Relaxed structures: Pt

Biaxial strain was applied to pure Pt in the (001) plane. Positive strain is tensile. The atoms and the rest of the lattice relaxed, so that the only stress is the imposed one.

Pt (Fm-3m), -1.2% biaxial strain in the (001) plane, relaxed in PBEsol (our DFT code):
{"group": "I4/mmm", "cell": {"a": 2.737, "c": 3.982}, "sites": [["Pt", "2a", 0, 0, 0]]}

Pt (Fm-3m), -1.2% biaxial strain in the (001) plane, relaxed in LDA (VASP):
{"group": "I4/mmm", "cell": {"a": 2.726, "c": 3.966}, "sites": [["Pt", "2a", 0, 0, 0]]}

Pt (Fm-3m), -1.2% biaxial strain in the (001) plane, relaxed in r2SCAN (our DFT code):
{"group": "I4/mmm", "cell": {"a": 2.753, "c": 4.007}, "sites": [["Pt", "2a", 0, 0, 0]]}

Pt (Fm-3m), -1.2% biaxial strain in the (001) plane, relaxed in PBE (CP2K):
{"group": "I4/mmm", "cell": {"a": 2.774, "c": 4.034}, "sites": [["Pt", "2a", 0, 0, 0]]}

Pt (Fm-3m), +1.2% biaxial strain in the (001) plane, relaxed in PBEsol (our DFT code):
{"group": "I4/mmm", "cell": {"a": 2.804, "c": 3.853}, "sites": [["Pt", "2a", 0, 0, 0]]}

Pt (Fm-3m), +1.2% biaxial strain in the (001) plane, relaxed in LDA (VASP):
{"group": "I4/mmm", "cell": {"a": 2.792, "c": 3.836}, "sites": [["Pt", "2a", 0, 0, 0]]}

Pt (Fm-3m), +1.2% biaxial strain in the (001) plane, relaxed in r2SCAN (our DFT code):
{"group": "I4/mmm", "cell": {"a": 2.82, "c": 3.872}, "sites": [["Pt", "2a", 0, 0, 0]]}

Pt (Fm-3m), +1.2% biaxial strain in the (001) plane, relaxed in PBE (CP2K):
{"group": "I4/mmm", "cell": {"a": 2.841, "c": 3.905}, "sites": [["Pt", "2a", 0, 0, 0]]}

Pt (Fm-3m), +2.4% biaxial strain in the (001) plane, relaxed in PBEsol (our DFT code):
{"group": "I4/mmm", "cell": {"a": 2.837, "c": 3.784}, "sites": [["Pt", "2a", 0, 0, 0]]}

Pt (Fm-3m), +2.4% biaxial strain in the (001) plane, relaxed in LDA (VASP):
{"group": "I4/mmm", "cell": {"a": 2.825, "c": 3.768}, "sites": [["Pt", "2a", 0, 0, 0]]}

Pt (Fm-3m), +2.4% biaxial strain in the (001) plane, relaxed in r2SCAN (our DFT code):
{"group": "I4/mmm", "cell": {"a": 2.853, "c": 3.802}, "sites": [["Pt", "2a", 0, 0, 0]]}

Pt (Fm-3m), +2.4% biaxial strain in the (001) plane, relaxed in PBE (CP2K):
{"group": "I4/mmm", "cell": {"a": 2.875, "c": 3.838}, "sites": [["Pt", "2a", 0, 0, 0]]}

Pt (Fm-3m), +2.4% biaxial strain in the (001) plane, other dimensions held, relaxed in PBEsol (our DFT code):
{"group": "I4/mmm", "cell": {"a": 2.837, "c": 3.918}, "sites": [["Pt", "2a", 0, 0, 0]]}

Pt (Fm-3m), +2.4% biaxial strain in the (001) plane, other dimensions held, relaxed in LDA (VASP):
{"group": "I4/mmm", "cell": {"a": 2.825, "c": 3.901}, "sites": [["Pt", "2a", 0, 0, 0]]}

Pt (Fm-3m), +2.4% biaxial strain in the (001) plane, other dimensions held, relaxed in r2SCAN (our DFT code):
{"group": "I4/mmm", "cell": {"a": 2.853, "c": 3.94}, "sites": [["Pt", "2a", 0, 0, 0]]}

Pt (Fm-3m), +2.4% biaxial strain in the (001) plane, other dimensions held, relaxed in PBE (CP2K):
{"group": "I4/mmm", "cell": {"a": 2.875, "c": 3.97}, "sites": [["Pt", "2a", 0, 0, 0]]}
